Relaxed structures: Ca2PtPdSn4

In Ca2PtPdSn4, one Pd atom in 4 was replaced by Ag or Au. All runs used one cell of 32 atoms, in which the atoms and the lattice relaxed.

Ca2PtPdSn4 (Amm2), relaxed in HSE06:
{"group": "Amm2", "cell": {"a": 7.449, "b": 4.442, "c": 11.177}, "sites": [["Ca", "2a", 0, 0, 0.9977], ["Ca", "2b", 0.5, 0, 0.1381], ["Pd", "2a", 0, 0, 0.2699], ["Pt", "2b", 0.5, 0, 0.8655], ["Sn", "4c", 0.2045, 0, 0.7086], ["Sn", "4c", 0.2954, 0, 0.4247]]}

Ca2PtPdSn4 (Amm2), relaxed in HSE12s:
{"group": "Amm2", "cell": {"a": 7.465, "b": 4.431, "c": 11.196}, "sites": [["Ca", "2a", 0, 0, 0.9986], ["Ca", "2b", 0.5, 0, 0.1372], ["Pd", "2a", 0, 0, 0.2705], ["Pt", "2b", 0.5, 0, 0.865], ["Sn", "4c", 0.2042, 0, 0.7093], ["Sn", "4c", 0.2959, 0, 0.4241]]}

Ag substituting for Pd in Ca2PtPdSn4 (Amm2), 1 in 4, relaxed in r2SCAN:
{"group": "Cmm2", "cell": {"a": 8.915, "b": 14.854, "c": 11.285}, "sites": [["Ag", "2a", 0, 0, 0.735], ["Ca", "2a", 0, 0, 0.0093], ["Ca", "2b", 0, 0.5, 0.003], ["Ca", "4c", 0.25, 0.25, 0.36], ["Ca", "4d", 0.249, 0, 0.5029], ["Ca", "4e", 0, 0.2453, 0.8622], ["Pd", "2b", 0, 0.5, 0.7303], ["Pd", "4d", 0.2499, 0, 0.2322], ["Pt", "4c", 0.25, 0.25, 0.6321], ["Pt", "4e", 0, 0.2491, 0.1332], ["Sn", "4e", 0, 0.1031, 0.2911], ["Sn", "4e", 0, 0.15, 0.5691], ["Sn", "4e", 0, 0.3531, 0.5731], ["Sn", "4e", 0, 0.3972, 0.2911], ["Sn", "8f", 0.2427, 0.3953, 0.7932], ["Sn", "8f", 0.2485, 0.353, 0.076]]}

Ag substituting for Pd in Ca2PtPdSn4 (Amm2), 1 in 4, relaxed in PBEsol:
{"group": "Cmm2", "cell": {"a": 8.849, "b": 14.798, "c": 11.132}, "sites": [["Ag", "2a", 0, 0, 0.7341], ["Ca", "2a", 0, 0, 0.0097], ["Ca", "2b", 0, 0.5, 0.0039], ["Ca", "4c", 0.25, 0.25, 0.3593], ["Ca", "4d", 0.249, 0, 0.5037], ["Ca", "4e", 0, 0.2453, 0.8613], ["Pd", "2b", 0, 0.5, 0.7294], ["Pd", "4d", 0.25, 0, 0.2316], ["Pt", "4c", 0.25, 0.25, 0.633], ["Pt", "4e", 0, 0.2493, 0.1338], ["Sn", "4e", 0, 0.1032, 0.292], ["Sn", "4e", 0, 0.1494, 0.5689], ["Sn", "4e", 0, 0.3535, 0.5722], ["Sn", "4e", 0, 0.397, 0.2921], ["Sn", "8f", 0.2428, 0.3953, 0.7941], ["Sn", "8f", 0.2487, 0.3534, 0.0748]]}

Ag substituting for Pd in Ca2PtPdSn4 (Amm2), 1 in 4, relaxed in HSE06:
{"group": "Cmm2", "cell": {"a": 8.941, "b": 14.846, "c": 11.261}, "sites": [["Ag", "2a", 0, 0, 0.7344], ["Ca", "2a", 0, 0, 0.0096], ["Ca", "2b", 0, 0.5, 0.0034], ["Ca", "4c", 0.25, 0.25, 0.3598], ["Ca", "4d", 0.2494, 0, 0.5025], ["Ca", "4e", 0, 0.2449, 0.8622], ["Pd", "2b", 0, 0.5, 0.7308], ["Pd", "4d", 0.2499, 0, 0.2324], ["Pt", "4c", 0.25, 0.25, 0.6322], ["Pt", "4e", 0, 0.249, 0.1332], ["Sn", "4e", 0, 0.1028, 0.291], ["Sn", "4e", 0, 0.1505, 0.5688], ["Sn", "4e", 0, 0.3526, 0.5733], ["Sn", "4e", 0, 0.3974, 0.2908], ["Sn", "8f", 0.2421, 0.3956, 0.7932], ["Sn", "8f", 0.2484, 0.3525, 0.0762]]}

Ag substituting for Pd in Ca2PtPdSn4 (Amm2), 1 in 4, relaxed in HSE12s:
{"group": "Cmm2", "cell": {"a": 8.928, "b": 14.864, "c": 11.278}, "sites": [["Ag", "2a", 0, 0, 0.7338], ["Ca", "2a", 0, 0, 0.0088], ["Ca", "2b", 0, 0.5, 0.0027], ["Ca", "4c", 0.25, 0.25, 0.3605], ["Ca", "4d", 0.2497, 0, 0.502], ["Ca", "4e", 0, 0.2447, 0.8629], ["Pd", "2b", 0, 0.5, 0.7309], ["Pd", "4d", 0.2499, 0, 0.2321], ["Pt", "4c", 0.25, 0.25, 0.6324], ["Pt", "4e", 0, 0.2489, 0.1337], ["Sn", "4e", 0, 0.1026, 0.2905], ["Sn", "4e", 0, 0.1509, 0.5688], ["Sn", "4e", 0, 0.3523, 0.574], ["Sn", "4e", 0, 0.3975, 0.2903], ["Sn", "8f", 0.2418, 0.3956, 0.7928], ["Sn", "8f", 0.2483, 0.3522, 0.0766]]}

Au substituting for Pd in Ca2PtPdSn4 (Amm2), 1 in 4, relaxed in r2SCAN:
{"group": "Cmm2", "cell": {"a": 8.891, "b": 14.89, "c": 11.281}, "sites": [["Au", "2a", 0, 0, 0.7384], ["Ca", "2a", 0, 0, 0.0085], ["Ca", "2b", 0, 0.5, 0.0027], ["Ca", "4c", 0.25, 0.25, 0.3601], ["Ca", "4d", 0.2477, 0, 0.5034], ["Ca", "4e", 0, 0.2456, 0.8625], ["Pd", "2b", 0, 0.5, 0.7294], ["Pd", "4d", 0.25, 0, 0.232], ["Pt", "4c", 0.25, 0.25, 0.6324], ["Pt", "4e", 0, 0.2497, 0.1333], ["Sn", "4e", 0, 0.103, 0.2909], ["Sn", "4e", 0, 0.1498, 0.5708], ["Sn", "4e", 0, 0.3534, 0.5723], ["Sn", "4e", 0, 0.3973, 0.291], ["Sn", "8f", 0.2426, 0.3951, 0.7919], ["Sn", "8f", 0.2492, 0.353, 0.076]]}

Au substituting for Pd in Ca2PtPdSn4 (Amm2), 1 in 4, relaxed in PBEsol:
{"group": "Cmm2", "cell": {"a": 8.824, "b": 14.853, "c": 11.121}, "sites": [["Au", "2a", 0, 0, 0.7362], ["Ca", "2a", 0, 0, 0.0086], ["Ca", "2b", 0, 0.5, 0.0037], ["Ca", "4c", 0.25, 0.25, 0.3595], ["Ca", "4d", 0.2479, 0, 0.5042], ["Ca", "4e", 0, 0.2455, 0.8616], ["Pd", "2b", 0, 0.5, 0.7287], ["Pd", "4d", 0.25, 0.5, 0.2312], ["Pt", "4c", 0.25, 0.25, 0.6334], ["Pt", "4e", 0, 0.2498, 0.1341], ["Sn", "4e", 0, 0.1031, 0.2918], ["Sn", "4e", 0, 0.1494, 0.5701], ["Sn", "4e", 0, 0.3538, 0.5716], ["Sn", "4e", 0, 0.3972, 0.292], ["Sn", "8f", 0.2425, 0.395, 0.7932], ["Sn", "8f", 0.2493, 0.3534, 0.0748]]}

Au substituting for Pd in Ca2PtPdSn4 (Amm2), 1 in 4, relaxed in HSE06:
{"group": "Cmm2", "cell": {"a": 8.92, "b": 14.869, "c": 11.257}, "sites": [["Au", "2a", 0, 0, 0.7377], ["Ca", "2a", 0, 0, 0.0088], ["Ca", "2b", 0, 0.5, 0.0032], ["Ca", "4c", 0.25, 0.25, 0.36], ["Ca", "4d", 0.2481, 0, 0.503], ["Ca", "4e", 0, 0.2456, 0.8624], ["Pd", "2b", 0, 0.5, 0.7301], ["Pd", "4d", 0.2499, 0, 0.2323], ["Pt", "4c", 0.25, 0.25, 0.6325], ["Pt", "4e", 0, 0.2497, 0.1331], ["Sn", "4e", 0, 0.1027, 0.2908], ["Sn", "4e", 0, 0.1502, 0.5706], ["Sn", "4e", 0, 0.353, 0.5725], ["Sn", "4e", 0, 0.3976, 0.2909], ["Sn", "8f", 0.2426, 0.3954, 0.792], ["Sn", "8f", 0.2492, 0.3525, 0.0761]]}

Au substituting for Pd in Ca2PtPdSn4 (Amm2), 1 in 4, relaxed in HSE12s:
{"group": "Cmm2", "cell": {"a": 8.903, "b": 14.889, "c": 11.274}, "sites": [["Au", "2a", 0, 0, 0.7375], ["Ca", "2a", 0, 0, 0.0082], ["Ca", "2b", 0, 0.5, 0.0023], ["Ca", "4c", 0.25, 0.25, 0.3607], ["Ca", "4d", 0.2483, 0, 0.5024], ["Ca", "4e", 0, 0.2455, 0.863], ["Pd", "2b", 0, 0.5, 0.73], ["Pd", "4d", 0.2499, 0, 0.2319], ["Pt", "4c", 0.25, 0.25, 0.6327], ["Pt", "4e", 0, 0.2497, 0.1337], ["Sn", "4e", 0, 0.1026, 0.2903], ["Sn", "4e", 0, 0.1505, 0.5709], ["Sn", "4e", 0, 0.3528, 0.573], ["Sn", "4e", 0, 0.3977, 0.2904], ["Sn", "8f", 0.2424, 0.3955, 0.7914], ["Sn", "8f", 0.2492, 0.3522, 0.0766]]}
